Relaxed structures: La3AgSnS7

In La3AgSnS7, one S atom in 28 (site 3 of 3) was replaced by As, Br or I. All runs used one cell of 48 atoms, in which the atoms and the lattice relaxed.

La3AgSnS7 (P63), relaxed in r2SCAN:
{"group": "P6_3", "cell": {"a": 10.487, "c": 6.048}, "sites": [["Ag", "2a", 0, 0, 0.0126], ["La", "6c", 0.1311, 0.359, 0.0774], ["S", "2b", "1/3", "2/3", 0.2662], ["S", "6c", 0.0953, 0.5787, 0.8229], ["S", "6c", 0.1003, 0.2664, 0.5514], ["Sn", "2b", "1/3", "2/3", 0.6556]]}

La3AgSnS7 (P63), relaxed in PBEsol:
{"group": "P6_3", "cell": {"a": 10.335, "c": 5.941}, "sites": [["Ag", "2a", 0, 0, 0.0201], ["La", "6c", 0.1311, 0.3586, 0.0752], ["S", "2b", "1/3", "2/3", 0.2557], ["S", "6c", 0.0911, 0.5772, 0.8226], ["S", "6c", 0.1, 0.2676, 0.556], ["Sn", "2b", "1/3", "2/3", 0.6526]]}

As substituting for S (site 3 of 3) in La3AgSnS7 (P63), 1 in 28, spin-polarized, relaxed in r2SCAN:
48
Lattice="10.4879 0.024 -0.0373 -5.2232 9.0788 0.0173 -0.0433 -0.0018 12.1459" pbc="T T T"
Ag -5.205 9.074 0.078
S 8.234 0.918 0.232
S 1.945 1.512 0.281
S 5.626 6.672 0.292
La -0.472 3.262 0.394
La 2.706 7.034 0.459
La -2.141 7.888 0.463
Sn 5.326 3.024 0.937
S 0.021 6.074 1.606
S 4.922 0.857 1.931
S 3.604 4.39 1.934
S 7.369 3.78 2.001
Ag -0.055 0.102 3.088
S 3.35 7.56 3.331
S -3.011 8.196 3.314
As -0.448 2.555 3.436
La 2.619 2.063 3.454
La 5.782 5.851 3.485
La 7.312 1.093 3.589
Sn -0.014 6.022 3.964
S 5.225 3.05 4.648
S 1.691 4.676 4.999
S -2.063 5.325 5.03
S 0.31 8.185 5.004
Ag 10.433 0.053 6.047
S 1.882 1.524 6.346
S 8.152 0.895 6.428
S 5.576 6.702 6.354
La -0.579 3.278 6.58
La 2.671 6.997 6.551
La -2.193 7.92 6.561
Sn 5.208 3.038 7.005
S -0.019 6.07 7.694
S 4.868 0.881 8.02
S 7.241 3.841 8.014
S 3.514 4.402 8.032
Ag 5.229 9.099 9.136
S -0.367 2.415 9.43
S 3.318 7.572 9.411
S -2.99 8.173 9.425
La 7.378 1.186 9.546
La 2.545 2.075 9.576
La 5.738 5.842 9.567
Sn -0.015 6.068 10.048
S 5.241 3.039 10.725
S 1.699 4.708 11.055
S -2.055 5.265 11.058
S 0.31 8.224 11.063

As substituting for S (site 3 of 3) in La3AgSnS7 (P63), 1 in 28, spin-polarized, relaxed in PBEsol:
48
Lattice="10.3349 0.0229 -0.0396 -5.1477 8.9422 0.0205 -0.0461 0.0009 11.9283" pbc="T T T"
Ag -5.134 8.935 0.119
S 8.094 0.898 0.268
S 1.917 1.5 0.303
S 5.554 6.557 0.316
La -0.463 3.211 0.381
La 2.669 6.926 0.442
La -2.112 7.772 0.443
Sn 5.256 2.986 0.906
S 0.024 5.98 1.512
S 4.837 0.813 1.892
S 3.521 4.35 1.898
S 7.319 3.728 1.979
Ag -0.053 0.095 3.064
S 3.299 7.431 3.307
S -2.949 8.077 3.288
La 2.565 2.035 3.381
As -0.454 2.55 3.386
La 5.7 5.766 3.409
La 7.211 1.077 3.494
Sn -0.024 5.915 3.872
S 5.146 3.008 4.497
S 1.687 4.569 4.911
S 0.306 8.085 4.909
S -2.075 5.226 4.951
Ag 10.278 0.059 5.967
S 8.017 0.889 6.323
S 1.857 1.52 6.273
S 5.503 6.596 6.266
La 2.63 6.9 6.413
La -2.167 7.805 6.431
La -0.57 3.227 6.467
Sn 5.133 2.991 6.856
S -0.02 5.987 7.496
S 4.795 0.83 7.874
S 7.165 3.799 7.874
S 3.432 4.359 7.882
Ag 5.15 8.962 9.008
S -0.377 2.389 9.293
S 3.259 7.451 9.266
S -2.935 8.055 9.286
La 7.27 1.172 9.368
La 2.503 2.041 9.388
La 5.647 5.761 9.38
Sn -0.02 5.977 9.852
S 5.158 2.999 10.472
S 1.704 4.614 10.853
S -2.067 5.174 10.86
S 0.309 8.138 10.868

Br substituting for S (site 3 of 3) in La3AgSnS7 (P63), 1 in 28, relaxed in r2SCAN:
48
Lattice="10.4589 0.0122 0.0057 -5.2189 9.002 0.0007 0.0066 0.0047 12.371" pbc="T T T"
S 8.226 0.948 0.296
S 1.931 1.486 0.295
La -0.475 3.27 0.309
S 5.536 6.592 0.284
La 2.645 6.989 0.536
La -2.174 7.781 0.515
Sn 5.256 3.023 0.986
S 0.002 5.975 1.718
S 4.939 0.806 1.936
S 7.307 3.815 1.983
S 3.508 4.337 2.007
Ag 5.251 8.834 2.933
Br -0.292 2.457 3.343
S 3.254 7.529 3.39
S -2.942 8.06 3.363
La 7.274 1.166 3.604
La 2.788 1.972 3.617
La 5.722 5.702 3.615
Sn -0.001 6.019 4.094
S 5.259 2.982 4.627
S 1.695 4.657 5.141
S -2.008 5.174 5.143
S 0.282 8.182 5.13
Ag 10.453 0.015 6.142
S 8.219 0.989 6.426
S 1.936 1.478 6.436
S 5.541 6.595 6.457
La 2.661 6.973 6.733
La -2.175 7.801 6.764
La -0.485 3.284 6.865
Sn 5.252 3.029 7.147
S 0.019 6.052 7.9
S 4.918 0.818 8.271
S 7.318 3.855 8.313
S 3.466 4.378 8.273
Ag 10.448 0.038 9.247
S -0.285 2.433 9.646
S 3.284 7.58 9.558
S -2.995 8.074 9.572
La 7.355 1.238 9.801
La 2.649 2.038 9.802
La 5.68 5.765 9.786
Sn 0.035 6.078 10.262
S 5.237 3.025 10.989
S 1.74 4.716 11.296
S -2.002 5.252 11.275
S 0.319 8.198 11.348
Ag -5.203 9.001 12.314

Br substituting for S (site 3 of 3) in La3AgSnS7 (P63), 1 in 28, relaxed in PBEsol:
48
Lattice="10.3286 0.012 0.0044 -5.1539 8.8953 0.003 0.0051 0.007 12.0603" pbc="T T T"
Ag -5.148 8.893 0.062
S 8.097 0.919 0.337
S 1.9 1.496 0.343
La -0.493 3.23 0.304
S 5.496 6.506 0.328
La 2.628 6.888 0.492
La -2.143 7.707 0.477
Sn 5.193 2.991 0.906
S 0.002 5.908 1.585
S 4.861 0.767 1.898
S 7.255 3.772 1.952
S 3.447 4.317 1.973
Ag 5.19 8.753 3.01
Br -0.31 2.442 3.319
S -2.883 7.975 3.342
S 3.225 7.412 3.359
La 7.193 1.136 3.472
La 2.728 1.965 3.494
La 5.667 5.647 3.493
Sn 0 5.957 3.961
S 5.203 2.952 4.494
S 1.697 4.575 4.997
S -2.015 5.109 5.006
S 0.295 8.121 5
Ag 10.322 0.019 6.086
S 8.097 0.958 6.313
S 1.904 1.489 6.322
S 5.496 6.516 6.346
La 2.635 6.892 6.519
La -2.151 7.717 6.548
La -0.478 3.239 6.65
Sn 5.178 2.988 6.948
S 0.018 5.981 7.618
S 4.844 0.783 8.017
S 7.24 3.814 8.048
S 3.405 4.344 8.016
Ag 10.317 0.032 9.112
S -0.318 2.409 9.425
S 3.248 7.456 9.368
S -2.934 8 9.377
La 7.271 1.21 9.514
La 2.589 2.021 9.523
La 5.622 5.708 9.507
Sn 0.031 6.004 9.981
S 5.167 2.988 10.573
S 1.739 4.62 10.997
S -2.025 5.18 10.972
S 0.328 8.139 11.051

I substituting for S (site 3 of 3) in La3AgSnS7 (P63), 1 in 28, spin-polarized, relaxed in r2SCAN:
48
Lattice="10.4873 0.02 0.0153 -5.2264 9.0133 0.0087 0.0173 0.0217 12.4382" pbc="T T T"
S 1.937 1.473 0.243
La -0.472 3.27 0.239
S 8.252 0.946 0.271
S 5.543 6.596 0.295
La -2.18 7.791 0.515
La 2.65 7 0.552
Sn 5.258 3.032 0.996
S 0.005 5.999 1.746
S 4.961 0.792 1.912
S 7.311 3.806 1.986
S 3.511 4.315 2.045
Ag 5.263 8.835 2.956
I -0.281 2.508 3.418
S 3.266 7.521 3.409
S -2.952 8.047 3.351
La 7.254 1.122 3.635
La 5.743 5.702 3.641
La 2.899 1.907 3.682
Sn 0.014 6.071 4.131
S 5.314 2.986 4.663
S 1.713 4.731 5.213
S -1.998 5.234 5.195
S 0.26 8.236 5.176
Ag 0.003 0.025 6.205
S 8.245 1.004 6.483
S 1.96 1.488 6.49
S 5.561 6.628 6.49
La 2.687 7.013 6.8
La -2.183 7.814 6.839
La -0.489 3.315 6.915
Sn 5.289 3.072 7.213
S 0.034 6.083 7.96
S 4.944 0.852 8.326
S 3.493 4.411 8.344
S 7.357 3.888 8.397
Ag 10.483 0.061 9.307
S 3.312 7.612 9.624
S -2.997 8.093 9.628
S -0.271 2.453 9.687
La 2.669 2.054 9.845
La 7.381 1.254 9.858
La 5.701 5.793 9.867
Sn 0.051 6.118 10.322
S 5.256 3.047 11.069
S -1.99 5.293 11.334
S 1.755 4.752 11.357
S 0.336 8.229 11.417
Ag 5.286 9.037 12.394

I substituting for S (site 3 of 3) in La3AgSnS7 (P63), 1 in 28, spin-polarized, relaxed in PBEsol:
48
Lattice="10.3666 0.0204 0.0122 -5.1657 8.9151 0.0117 0.0139 0.0241 12.0885" pbc="T T T"
Ag -5.162 8.908 0.087
La -0.492 3.238 0.234
S 8.129 0.914 0.326
S 1.903 1.491 0.313
S 5.516 6.526 0.341
La 2.64 6.906 0.488
La -2.156 7.723 0.465
Sn 5.197 3.001 0.935
S 0.005 5.931 1.597
S 4.88 0.755 1.841
S 7.265 3.765 1.917
S 3.456 4.312 1.974
Ag 5.212 8.763 3.058
S -2.889 7.981 3.33
I -0.316 2.502 3.372
S 3.25 7.403 3.371
La 7.18 1.086 3.469
La 2.827 1.922 3.529
La 5.702 5.655 3.5
Sn 0.018 6.005 3.984
S 5.263 2.956 4.477
S 1.721 4.634 5.042
S -2.011 5.17 5.035
S 0.286 8.173 5.027
Ag -0.002 0.027 6.134
S 8.129 0.973 6.344
S 1.919 1.507 6.351
S 5.529 6.556 6.369
La 2.667 6.928 6.562
La -2.154 7.752 6.596
La -0.491 3.275 6.693
Sn 5.219 3.032 6.974
S 0.033 6.022 7.64
S 4.863 0.807 8.061
S 7.298 3.85 8.121
S 3.423 4.389 8.072
Ag 10.359 0.051 9.163
S -0.309 2.42 9.446
S 3.28 7.495 9.415
S -2.941 8.034 9.412
La 7.297 1.221 9.538
La 2.606 2.045 9.537
La 5.657 5.744 9.545
Sn 0.044 6.049 10
S 5.191 3.015 10.658
S 1.747 4.659 11.017
S -2.015 5.229 10.991
S 0.345 8.171 11.084
